Ag4BC (P4/mmm)

Ag4BC was modelled from Pd2B (Pnnm) by replacing Pd by Ag, then replacing 50% of the B by C in an ordered pattern.

PBEsol: plane-wave DFT (our DFT code), gave the structure
HSE06: hybrid DFT (our DFT code), relaxed for itself
PET-OMat-S: machine-learned potential, relaxed for itself
r2SCAN: meta-GGA DFT (our DFT code), relaxed for itself

Computing times, on virtual CPUs of a shared AMD EPYC server
Method | k-points | One run
PBEsol (our DFT code) | 10×10×7 | 31 s on 1 CPU
r2SCAN (our DFT code) | 10×10×7 | 22 s on 1 CPU
OFR2 (VASP) | 10×10×7 | not given
HISS (our DFT code) | 8×8×6 | 37 s on 4 CPUs
HSE06 (our DFT code) | 8×8×6 | 31 s on 4 CPUs
PET-OMat-S | n/a | under 1 s on 1 CPU
One run is the wall time to compute the 6-atom cell from scratch, at fixed geometry with those k-points, plus any analysis of its bands, orbitals and charges, which differs between methods.

The formation energy's elemental references include diamond-cubic C. HSE06 tends to make a metal's bands too wide and its moments too large, so a GGA is often nearer to measurement. The density of states is a broadened average over interpolated bands, and can be 20% or more from the value at the Fermi level itself.

The crystal is tetragonal, P4/mmm (No. 123), with a = 3.912 Å, c = 5.532 Å. Its sites are C 1a (0, 0, 0); B 1d (1/2, 1/2, 1/2); Ag 4i (0, 1/2, 0.252).

Property | Method and value
Formation energy (eV/atom) | PBEsol gives 1.107, HSE06 gives 1.305, PET-OMat-S gives 1.097, r2SCAN gives 1.147
Volume per atom (Å³) | PBEsol gives 14.11, HSE06 gives 14.67, PET-OMat-S gives 14.93, r2SCAN gives 14.60
Density of states at E_F (states/eV per atom) | PBEsol gives 0.48, HSE06 gives 0.40, r2SCAN gives 0.46
Highest phonon at Γ (cm⁻¹) | PBEsol gives 331, HSE06 gives 302, PET-OMat-S gives 294, r2SCAN gives 306

It has no band gap in PBEsol. It has none in HISS or HSE06 either.

At 0 K, PBEsol finds it unstable, with imaginary vibration at the zone centre (down to 35i cm⁻¹). In PBEsol it is unstable against its elements.